Relaxed structures: Pt

A uniaxial stress strained pure Pt along [110]. Positive strain is tensile. The atoms and the rest of the lattice relaxed, so that the only stress is the imposed one.

Pt (Fm-3m), relaxed in AM05+SOC (VASP):
{"group": "Fm-3m", "cell": {"a": 3.911}, "sites": [["Pt", "4a", 0, 0, 0]]}

Pt (Fm-3m), +1.5% uniaxial strain along [110], relaxed in PBEsol (our DFT code):
{"group": "Immm", "cell": {"a": 2.759, "b": 2.812, "c": 3.887}, "sites": [["Pt", "2a", 0, 0, 0]]}

Pt (Fm-3m), +1.5% uniaxial strain along [110], relaxed in AM05+SOC (VASP):
{"group": "Immm", "cell": {"a": 2.755, "b": 2.807, "c": 3.88}, "sites": [["Pt", "2a", 0, 0, 0]]}

Pt (Fm-3m), +1.5% uniaxial strain along [110], relaxed in r2SCAN (our DFT code):
{"group": "Immm", "cell": {"a": 2.773, "b": 2.828, "c": 3.91}, "sites": [["Pt", "2a", 0, 0, 0]]}

Pt (Fm-3m), +1.5% uniaxial strain along [110], relaxed in LDA (SIESTA):
{"group": "Immm", "cell": {"a": 2.739, "b": 2.789, "c": 3.853}, "sites": [["Pt", "2a", 0, 0, 0]]}

Pt (Fm-3m), +3% uniaxial strain along [110], relaxed in PBEsol (our DFT code):
{"group": "Immm", "cell": {"a": 2.749, "b": 2.853, "c": 3.852}, "sites": [["Pt", "2a", 0, 0, 0]]}

Pt (Fm-3m), +3% uniaxial strain along [110], relaxed in AM05+SOC (VASP):
{"group": "Immm", "cell": {"a": 2.746, "b": 2.849, "c": 3.846}, "sites": [["Pt", "2a", 0, 0, 0]]}

Pt (Fm-3m), +3% uniaxial strain along [110], relaxed in r2SCAN (our DFT code):
{"group": "Immm", "cell": {"a": 2.762, "b": 2.87, "c": 3.875}, "sites": [["Pt", "2a", 0, 0, 0]]}

Pt (Fm-3m), +3% uniaxial strain along [110], relaxed in LDA (SIESTA):
{"group": "Immm", "cell": {"a": 2.731, "b": 2.83, "c": 3.817}, "sites": [["Pt", "2a", 0, 0, 0]]}

Pt (Fm-3m), +4.5% uniaxial strain along [110], relaxed in PBEsol (our DFT code):
{"group": "Immm", "cell": {"a": 2.742, "b": 2.895, "c": 3.812}, "sites": [["Pt", "2a", 0, 0, 0]]}

Pt (Fm-3m), +4.5% uniaxial strain along [110], relaxed in AM05+SOC (VASP):
{"group": "Immm", "cell": {"a": 2.739, "b": 2.89, "c": 3.807}, "sites": [["Pt", "2a", 0, 0, 0]]}

Pt (Fm-3m), +4.5% uniaxial strain along [110], relaxed in r2SCAN (our DFT code):
{"group": "Immm", "cell": {"a": 2.754, "b": 2.912, "c": 3.835}, "sites": [["Pt", "2a", 0, 0, 0]]}

Pt (Fm-3m), +4.5% uniaxial strain along [110], relaxed in LDA (SIESTA):
{"group": "Immm", "cell": {"a": 2.726, "b": 2.871, "c": 3.774}, "sites": [["Pt", "2a", 0, 0, 0]]}

Pt (Fm-3m), +4.5% uniaxial strain along [110], other dimensions held, relaxed in PBEsol (our DFT code):
{"group": "Immm", "cell": {"a": 2.77, "b": 2.895, "c": 3.918}, "sites": [["Pt", "2a", 0, 0, 0]]}

Pt (Fm-3m), +4.5% uniaxial strain along [110], other dimensions held, relaxed in AM05+SOC (VASP):
{"group": "Immm", "cell": {"a": 2.766, "b": 2.89, "c": 3.911}, "sites": [["Pt", "2a", 0, 0, 0]]}

Pt (Fm-3m), +4.5% uniaxial strain along [110], other dimensions held, relaxed in r2SCAN (our DFT code):
{"group": "Immm", "cell": {"a": 2.787, "b": 2.912, "c": 3.941}, "sites": [["Pt", "2a", 0, 0, 0]]}

Pt (Fm-3m), +4.5% uniaxial strain along [110], other dimensions held, relaxed in LDA (SIESTA):
{"group": "Immm", "cell": {"a": 2.747, "b": 2.871, "c": 3.885}, "sites": [["Pt", "2a", 0, 0, 0]]}
